Relaxed structures: InGaO3

Biaxial strain was applied to InGaO3 in the (0001) plane. Positive strain is tensile. The atoms and the rest of the lattice relaxed, so that the only stress is the imposed one.

InGaO3 (R3c), relaxed in PBEsol (VASP):
{"group": "R3c", "cell": {"a": 5.267, "c": 13.809}, "sites": [["Ga", "6a", 0, 0, 0.1456], ["In", "6a", 0, 0, 0.3637], ["O", "18b", 0.018, 0.3887, 0.4136]]}

InGaO3 (R3c), relaxed in AM05 (SIESTA):
{"group": "R3c", "cell": {"a": 5.306, "c": 13.839}, "sites": [["Ga", "6a", 0, 0, 0.355], ["In", "6a", 0, 0, 0.1349], ["O", "18b", 0.0573, 0.3524, 0.92]]}

InGaO3 (R3c), -3% biaxial strain in the (0001) plane, relaxed in PBEsol (VASP):
{"group": "R3c", "cell": {"a": 5.109, "c": 14.201}, "sites": [["Ga", "6a", 0, 0, 0.3521], ["In", "6a", 0, 0, 0.1386], ["O", "18b", 0.0565, 0.3502, 0.9198]]}

InGaO3 (R3c), -3% biaxial strain in the (0001) plane, relaxed in AM05 (SIESTA):
{"group": "R3c", "cell": {"a": 5.147, "c": 14.219}, "sites": [["Ga", "6a", 0, 0, 0.1473], ["In", "6a", 0, 0, 0.363], ["O", "18b", 0.0179, 0.3922, 0.4132]]}

InGaO3 (R3c), -1.5% biaxial strain in the (0001) plane, relaxed in PBEsol (VASP):
{"group": "R3c", "cell": {"a": 5.188, "c": 14.0}, "sites": [["Ga", "6a", 0, 0, 0.1467], ["In", "6a", 0, 0, 0.3626], ["O", "18b", 0.0176, 0.3894, 0.4136]]}

InGaO3 (R3c), -1.5% biaxial strain in the (0001) plane, relaxed in AM05 (SIESTA):
{"group": "R3c", "cell": {"a": 5.227, "c": 14.016}, "sites": [["Ga", "6a", 0, 0, 0.1461], ["In", "6a", 0, 0, 0.3642], ["O", "18b", 0.0186, 0.3913, 0.4132]]}

InGaO3 (R3c), +1.5% biaxial strain in the (0001) plane, relaxed in PBEsol (VASP):
{"group": "R3c", "cell": {"a": 5.346, "c": 13.633}, "sites": [["Ga", "6a", 0, 0, 0.3555], ["In", "6a", 0, 0, 0.1354], ["O", "18b", 0.0545, 0.3516, 0.9197]]}

InGaO3 (R3c), +1.5% biaxial strain in the (0001) plane, relaxed in AM05 (SIESTA):
{"group": "R3c", "cell": {"a": 5.386, "c": 13.669}, "sites": [["Ga", "6a", 0, 0, 0.3561], ["In", "6a", 0, 0, 0.1341], ["O", "18b", 0.0563, 0.3526, 0.92]]}

InGaO3 (R3c), +3% biaxial strain in the (0001) plane, relaxed in PBEsol (VASP):
{"group": "R3c", "cell": {"a": 5.425, "c": 13.465}, "sites": [["Ga", "6a", 0, 0, 0.3565], ["In", "6a", 0, 0, 0.1346], ["O", "18b", 0.0534, 0.3516, 0.9196]]}

InGaO3 (R3c), +3% biaxial strain in the (0001) plane, relaxed in AM05 (SIESTA):
{"group": "R3c", "cell": {"a": 5.466, "c": 13.503}, "sites": [["Ga", "6a", 0, 0, 0.357], ["In", "6a", 0, 0, 0.1332], ["O", "18b", 0.0551, 0.3526, 0.9199]]}

InGaO3 (R3c), +3% biaxial strain in the (0001) plane, other dimensions held, relaxed in PBEsol (VASP):
{"group": "R3c", "cell": {"a": 5.425, "c": 13.811}, "sites": [["Ga", "6a", 0, 0, 0.3566], ["In", "6a", 0, 0, 0.1371], ["O", "18b", 0.0523, 0.3515, 0.9188]]}

InGaO3 (R3c), +3% biaxial strain in the (0001) plane, other dimensions held, relaxed in AM05 (SIESTA):
{"group": "R3c", "cell": {"a": 5.466, "c": 13.836}, "sites": [["Ga", "6a", 0, 0, 0.3571], ["In", "6a", 0, 0, 0.1357], ["O", "18b", 0.0542, 0.3526, 0.9191]]}
